Crystal record: Hf2ZrB6 (R-3m)

This crystal was modelled from HfB2 (P6/mmm) by replacing 33.3% of the Hf by Zr in an ordered pattern.

How was it computed?
VASP relaxed the cell in PBEsol, with PBE PAW potentials (B, Zr_sv, Hf_pv), a 520 eV cutoff, Gaussian smearing of 0.1 eV. A copy was also relaxed with the machine-learned potential PET-OMAD-S.

Computing times, on virtual CPUs of a shared server
Method | k-points | One run
PBEsol (VASP) | 7×7×7 | not given
r2SCAN (GPAW) | 7×7×7 | 5.5 min on 2 CPUs
PET-OMAD-S | n/a | under 1 s on 1 CPU
One run is the wall time to compute the 9-atom cell from scratch, at fixed geometry with those k-points, plus any analysis of its bands, orbitals and charges, which differs between methods.

The thermal expansion is from quasi-harmonic theory to first order, for the perfect crystal. Against 85 measured crystals, PBEsol's mean coefficient was typically 8% off in insulators and 12% in metals, mostly too low, and one time in ten a quarter off or more. The phonons were computed in supercells, with k-meshes of their own and a smearing of 0.3 eV. The learned potential's expansion is only a rough guide: typically 10% off PBEsol's, and at times a third or more. A metal's electrons add a small part, which the learned potential leaves out. The heat capacity is that of harmonic phonons and any free electrons at the static lattice, with the work of expansion. Against 97 measured crystals, PBEsol's heat capacity was typically 1.5% off, and one time in ten 5% or more. The k-mesh alone can make changes of about 3% in the density of states, so its trend here is hardly resolved.

Where are the atoms?
{"space_group": "R-3m (No. 166, hexagonal axes)", "abc_angstrom": [5.431, 5.431, 10.412], "angles": [90, 90, 120], "sites": [["B", "18g", 0, 0.3326, 0.5], ["Zr", "3a", 0, 0, 0], ["Hf", "6c", 0, 0, 0.333]]}

What does the calculation predict?
Formation energy (eV/atom): PBEsol gives −1.091, PET-OMAD-S gives −1.060
Volume per atom (Å³): PBEsol gives 9.85, PET-OMAD-S gives 9.87
Mean linear thermal expansion coefficient at 300 K (10⁻⁶/K): PBEsol gives 4.67, PET-OMAD-S gives 4.92
Heat capacity at constant pressure at 300 K (J/(K·mol of atoms)): PBEsol gives 16.1, PET-OMAD-S gives 16.8

It has no band gap in PBEsol, and the states at the Fermi level are mainly Hf d, B p and Zr d.

What is known of its stability?
At 0 K, PBEsol finds no imaginary vibration at the zone centre.